Relaxed structures: Zr6GaAl

One point defect at a time was put into Zr6GaAl: Al-on-Ga antisite; Ga-on-Zr antisite (site 1 of 2). The perfect cell has 48 atoms. Its lattice was held, and the atoms relaxed.

Zr6GaAl (P-6m2), relaxed in r2SCAN+SOC:
{"group": "P-6m2", "cell": {"a": 6.173, "c": 5.057}, "sites": [["Al", "1d", "1/3", "2/3", 0.5], ["Ga", "1a", 0, 0, 0], ["Zr", "3j", 0.0104, 0.5052, 0], ["Zr", "3k", 0.322, 0.161, 0.5]]}

A neutral Al-on-Ga antisite in Zr6GaAl (P-6m2), 48-atom cell, relaxed in r2SCAN:
{"group": "P-62m", "cell": {"a": 10.696, "c": 10.108}, "sites": [["Al", "1a", 0, 0, 0], ["Al", "6i", 0, 0.3335, 0.2501], ["Ga", "1b", 0, 0, 0.5], ["Ga", "2c", "1/3", "2/3", 0], ["Ga", "2d", "1/3", "2/3", 0.5], ["Zr", "3f", 0, 0.4949, 0], ["Zr", "3g", 0, 0.4949, 0.5], ["Zr", "6i", 0, 0.8386, 0.2501], ["Zr", "6j", 0.1616, 0.3338, 0], ["Zr", "6k", 0.1613, 0.3334, 0.5], ["Zr", "12l", 0.1724, 0.6666, 0.2501]]}

A neutral Al-on-Ga antisite in Zr6GaAl (P-6m2), 48-atom cell, relaxed in PBEsol:
{"group": "P-62m", "cell": {"a": 10.562, "c": 10.011}, "sites": [["Al", "1a", 0, 0, 0], ["Al", "6i", 0, 0.3335, 0.2501], ["Ga", "1b", 0, 0, 0.5], ["Ga", "2c", "1/3", "2/3", 0], ["Ga", "2d", "1/3", "2/3", 0.5], ["Zr", "3f", 0, 0.4955, 0], ["Zr", "3g", 0, 0.4955, 0.5], ["Zr", "6i", 0, 0.8381, 0.2503], ["Zr", "6j", 0.1624, 0.334, 0], ["Zr", "6k", 0.1619, 0.3334, 0.5], ["Zr", "12l", 0.1719, 0.6666, 0.2501]]}

A neutral Al-on-Ga antisite in Zr6GaAl (P-6m2), 48-atom cell, relaxed in r2SCAN+SOC:
{"group": "P-62m", "cell": {"a": 10.692, "c": 10.114}, "sites": [["Al", "1a", 0, 0, 0], ["Al", "6i", 0, 0.3335, 0.2501], ["Ga", "1b", 0, 0, 0.5], ["Ga", "2c", "1/3", "2/3", 0], ["Ga", "2d", "1/3", "2/3", 0.5], ["Zr", "3f", 0, 0.4949, 0], ["Zr", "3g", 0, 0.4949, 0.5], ["Zr", "6i", 0, 0.8386, 0.2501], ["Zr", "6j", 0.1616, 0.3338, 0], ["Zr", "6k", 0.1613, 0.3334, 0.5], ["Zr", "12l", 0.1724, 0.6666, 0.2501]]}

A neutral Ga-on-Zr antisite (site 1 of 2) in Zr6GaAl (P-6m2), 48-atom cell, relaxed in r2SCAN:
{"group": "Amm2", "cell": {"a": 10.108, "b": 18.527, "c": 10.696}, "sites": [["Al", "4c", 0.2532, 0, 0.3334], ["Al", "8f", 0.2486, 0.1651, 0.8351], ["Ga", "2a", 0, 0, 0.1608], ["Ga", "2a", 0, 0, 0.6594], ["Ga", "2b", 0.5, 0, 0.6663], ["Ga", "4d", 0, 0.1708, 0.1681], ["Ga", "4e", 0.5, 0.1661, 0.1668], ["Zr", "2b", 0.5, 0, 0.1709], ["Zr", "4c", 0.2503, 0, 0.8265], ["Zr", "4d", 0, 0.0804, 0.3967], ["Zr", "4d", 0, 0.0827, 0.9162], ["Zr", "4d", 0, 0.164, 0.6708], ["Zr", "4d", 0, 0.2462, 0.9148], ["Zr", "4e", 0.5, 0.0814, 0.4151], ["Zr", "4e", 0.5, 0.0857, 0.9156], ["Zr", "4e", 0.5, 0.1665, 0.6717], ["Zr", "4e", 0.5, 0.2458, 0.914], ["Zr", "8f", 0.245, 0.0849, 0.0925], ["Zr", "8f", 0.2488, 0.0804, 0.5833], ["Zr", "8f", 0.2497, 0.2463, 0.0882], ["Zr", "8f", 0.2527, 0.1693, 0.3318]]}

A neutral Ga-on-Zr antisite (site 1 of 2) in Zr6GaAl (P-6m2), 48-atom cell, relaxed in PBEsol:
{"group": "Amm2", "cell": {"a": 10.011, "b": 18.294, "c": 10.562}, "sites": [["Al", "4c", 0.2527, 0, 0.3332], ["Al", "8f", 0.2486, 0.1652, 0.8351], ["Ga", "2a", 0, 0, 0.1606], ["Ga", "2a", 0, 0, 0.6594], ["Ga", "2b", 0.5, 0, 0.6662], ["Ga", "4d", 0, 0.1702, 0.168], ["Ga", "4e", 0.5, 0.1661, 0.1667], ["Zr", "2b", 0.5, 0, 0.1696], ["Zr", "4c", 0.2499, 0, 0.8267], ["Zr", "4d", 0, 0.0806, 0.3986], ["Zr", "4d", 0, 0.0826, 0.9165], ["Zr", "4d", 0, 0.164, 0.6704], ["Zr", "4d", 0, 0.2465, 0.9151], ["Zr", "4e", 0.5, 0.0817, 0.4154], ["Zr", "4e", 0.5, 0.0853, 0.9155], ["Zr", "4e", 0.5, 0.1667, 0.671], ["Zr", "4e", 0.5, 0.2461, 0.9143], ["Zr", "8f", 0.2451, 0.0848, 0.0917], ["Zr", "8f", 0.249, 0.0807, 0.5832], ["Zr", "8f", 0.2497, 0.2466, 0.0881], ["Zr", "8f", 0.2525, 0.1691, 0.3323]]}

A neutral Ga-on-Zr antisite (site 1 of 2) in Zr6GaAl (P-6m2), 48-atom cell, relaxed in r2SCAN+SOC:
{"group": "Amm2", "cell": {"a": 10.114, "b": 18.519, "c": 10.692}, "sites": [["Al", "4c", 0.2531, 0, 0.6663], ["Al", "8f", 0.2485, 0.1651, 0.1649], ["Ga", "2a", 0, 0, 0.3409], ["Ga", "2a", 0, 0, 0.8396], ["Ga", "2b", 0.5, 0, 0.3337], ["Ga", "4d", 0, 0.171, 0.8319], ["Ga", "4e", 0.5, 0.1661, 0.8331], ["Zr", "2b", 0.5, 0, 0.8289], ["Zr", "4c", 0.2503, 0, 0.1736], ["Zr", "4d", 0, 0.0806, 0.6036], ["Zr", "4d", 0, 0.0826, 0.0842], ["Zr", "4d", 0, 0.164, 0.3293], ["Zr", "4d", 0, 0.2459, 0.085], ["Zr", "4e", 0.5, 0.0815, 0.585], ["Zr", "4e", 0.5, 0.0856, 0.0844], ["Zr", "4e", 0.5, 0.1666, 0.3285], ["Zr", "4e", 0.5, 0.2455, 0.0861], ["Zr", "8f", 0.2446, 0.0849, 0.9074], ["Zr", "8f", 0.2486, 0.0804, 0.4167], ["Zr", "8f", 0.2498, 0.2462, 0.9117], ["Zr", "8f", 0.2528, 0.1694, 0.6679]]}
